Relaxed structures: ZnRhF6

In ZnRhF6, every F atom was replaced by H or Cl. Each began in the structure of ZnRhF6, and the atoms and the lattice relaxed within its symmetry.

ZnRhH6 (R-3), unstable to distortion according to a learned potential, relaxed in PBEsol (Quantum ESPRESSO):
{"group": "R-3", "cell": {"a": 4.548, "c": 9.524}, "sites": [["H", "18f", 0.0032, 0.6534, 0.908], ["Rh", "3b", 0, 0, 0.5], ["Zn", "3a", 0, 0, 0]]}
